Crystal record: BiVO4 (I41/a)

The starting structure is Materials Project mp-23044.

Method
VASP relaxed the atoms and the lattice in PBE+U, with PBE PAW potentials (O, V_pv, Bi), a 520 eV cutoff, Gaussian smearing of 0.05 eV, U = 3.25 eV on V d and 5×5×5 k-points along the computed cell's own vectors. r2SCAN was run once at that geometry, with no U, from the same starting spins. The spins are collinear and spin–orbit coupling is left out, so no moment has an orbital part. An atom's moment is the part within a sphere round it, so the atoms' moments needn't add up to the cell's.

Computing times, on virtual CPUs of a shared Intel Xeon server
Method | k-points | Work | Runs | Total CPU time
PBE+U (VASP) | 5×5×5 | 1 cell of 12 atoms, relaxed | 5 | 6.5 h
r2SCAN (VASP) | 5×5×5 | 1 cell of 12 atoms, fixed geometry | 1 | 17 min
A total includes any relaxation, mostly from another method's geometry, and further runs for band edges, spin states, other properties or references, whose cells and meshes can differ.

The PBE+U formation energy is against the pure elements, each relaxed by the same method but with no U on V. It includes the fitted corrections of Wang et al. (2021) that the Materials Project uses: −0.687 eV for each O and −1.700 eV for each V. In a test on known compounds, such values lay typically 0.05 eV per atom from measured enthalpies, and over 0.18 in one case of ten. It doesn't show whether the crystal is stable against other compounds.

Structure
The crystal is tetragonal (I41/a). Its 12-atom cell in fractional coordinates:
a, b, c = 5.189, 5.189, 6.92 Å; α, β, γ = 112.02°, 112.02°, 90°
O 0.4369 0.3285 0.1581
O 0.0785 0.9712 0.6581
O 0.5795 0.6869 0.6581
O 0.7212 0.8295 0.1581
O 0.0288 0.4205 0.3419
O 0.1705 0.5631 0.8419
O 0.3131 0.9215 0.3419
O 0.6715 0.2788 0.8419
V 0.5 0.5 0
V 0.25 0.75 0.5
Bi 0 0 0
Bi 0.75 0.25 0.5

Spin moments in μB, in the same order of atoms:
PBE+U: 0.00 0.00 0.00 0.00 0.00 0.00 0.00 0.00 0.00 0.00 0.00 0.00
r2SCAN: 0.00 0.00 0.00 0.00 0.00 0.00 0.00 0.00 0.00 0.00 0.00 0.00

Results
Net spin moment of the 12-atom cell: PBE+U gives 0.00 μB, r2SCAN gives 0.00 μB
Formation energy: PBE+U gives −2.140 eV/atom
Volume: PBE+U gives 13.17 Å³ per atom

In PBE+U the state given has no atom with a moment of 0.1 μB or more, and a gap at the computed k-points. Its spins started with sizes of 3 μB on V. The crystal was first relaxed from a start with parallel spins, and two other patterns of signs were then tried at that geometry. Both ended with much the same moments as the first. An order that wasn't tried may lie lower. The relaxation kept the symmetry of the atoms and their starting spins. Any distortions of under 0.02 Å were then averaged out.